Relaxed structures: CuSn2SbCl8

In CuSn2SbCl8, every Cl atom was replaced by F or Br. Each began in the structure of CuSn2SbCl8, and the atoms and the lattice relaxed within its symmetry.

CuSn2SbBr8 (P4mm), held on the lattice of CuSn2SbCl8, relaxed in rev-vdW-DF2 (VASP):
{"group": "P4mm", "cell": {"a": 5.235, "c": 11.783}, "sites": [["Br", "1a", 0, 0, 0.3361], ["Br", "1b", 0.5, 0.5, 0.6755], ["Br", "2c", 0, 0.5, 0.1486], ["Br", "2c", 0, 0.5, 0.4761], ["Br", "2c", 0, 0.5, 0.8531], ["Cu", "1b", 0.5, 0.5, 0.4732], ["Sb", "1a", 0, 0, 0.5653], ["Sn", "1a", 0, 0, 0.0256], ["Sn", "1b", 0.5, 0.5, 0.9687]]}
